Relaxed structures: Pt2Pd2GeSi3

Biaxial strain was applied to Pt2Pd2GeSi3 in the (001) plane. Positive strain is tensile. Indices refer to the conventional cell of the ordered crystal (Pm). The atoms and the rest of the lattice relaxed, so that the only stress is the imposed one.

Pt2Pd2GeSi3 (Pm), -1% biaxial strain in the (001) plane, relaxed in PBE (VASP):
{"group": "Pm", "cell": {"a": 5.636, "b": 3.552, "c": 6.191, "beta": 90.03}, "sites": [["Ge", "1a", 0.6788, 0, 0.9216], ["Pd", "1a", 0.0041, 0, 0.2044], ["Pd", "1a", 0.4978, 0, 0.3059], ["Pt", "1b", 0.0073, 0.5, 0.8067], ["Pt", "1b", 0.4942, 0.5, 0.678], ["Si", "1a", 0.182, 0, 0.5791], ["Si", "1b", 0.3164, 0.5, 0.0784], ["Si", "1b", 0.8194, 0.5, 0.4258]]}

Pt2Pd2GeSi3 (Pm), -0.5% biaxial strain in the (001) plane, relaxed in PBE (VASP):
{"group": "Pm", "cell": {"a": 5.664, "b": 3.57, "c": 6.155, "beta": 90.02}, "sites": [["Ge", "1a", 0.6796, 0, 0.0798], ["Pd", "1a", 0.0038, 0, 0.7953], ["Pd", "1a", 0.4972, 0, 0.6944], ["Pt", "1b", 0.0077, 0.5, 0.193], ["Pt", "1b", 0.4939, 0.5, 0.3219], ["Si", "1a", 0.1823, 0, 0.4198], ["Si", "1b", 0.3166, 0.5, 0.9209], ["Si", "1b", 0.8189, 0.5, 0.5749]]}

Pt2Pd2GeSi3 (Pm), +0.5% biaxial strain in the (001) plane, relaxed in PBE (VASP):
{"group": "Pm", "cell": {"a": 5.721, "b": 3.605, "c": 6.087, "beta": 90.12}, "sites": [["Ge", "1a", 0.6812, 0, 0.0825], ["Pd", "1a", 0.003, 0, 0.7947], ["Pd", "1a", 0.4958, 0, 0.6951], ["Pt", "1b", 0.0085, 0.5, 0.1925], ["Pt", "1b", 0.4936, 0.5, 0.3218], ["Si", "1a", 0.1827, 0, 0.4175], ["Si", "1b", 0.317, 0.5, 0.9196], ["Si", "1b", 0.8182, 0.5, 0.5762]]}

Pt2Pd2GeSi3 (Pm), +1% biaxial strain in the (001) plane, relaxed in PBE (VASP):
{"group": "Pm", "cell": {"a": 5.749, "b": 3.623, "c": 6.056, "beta": 90.17}, "sites": [["Ge", "1a", 0.6819, 0, 0.0839], ["Pd", "1a", 0.0026, 0, 0.7944], ["Pd", "1a", 0.495, 0, 0.6955], ["Pt", "1b", 0.009, 0.5, 0.1923], ["Pt", "1b", 0.4936, 0.5, 0.3217], ["Si", "1a", 0.1829, 0, 0.4165], ["Si", "1b", 0.3171, 0.5, 0.919], ["Si", "1b", 0.8179, 0.5, 0.5768]]}

Pt2Pd2GeSi3 (Pm), +1% biaxial strain in the (001) plane, other dimensions held, relaxed in PBE (VASP):
{"group": "Pm", "cell": {"a": 5.749, "b": 3.623, "c": 6.12, "beta": 90.07}, "sites": [["Ge", "1a", 0.6821, 0, 0.0829], ["Pd", "1a", 0.0015, 0, 0.7933], ["Pd", "1a", 0.4941, 0, 0.696], ["Pt", "1b", 0.0101, 0.5, 0.1934], ["Pt", "1b", 0.4948, 0.5, 0.3218], ["Si", "1a", 0.184, 0, 0.4171], ["Si", "1b", 0.316, 0.5, 0.9197], ["Si", "1b", 0.8173, 0.5, 0.5759]]}
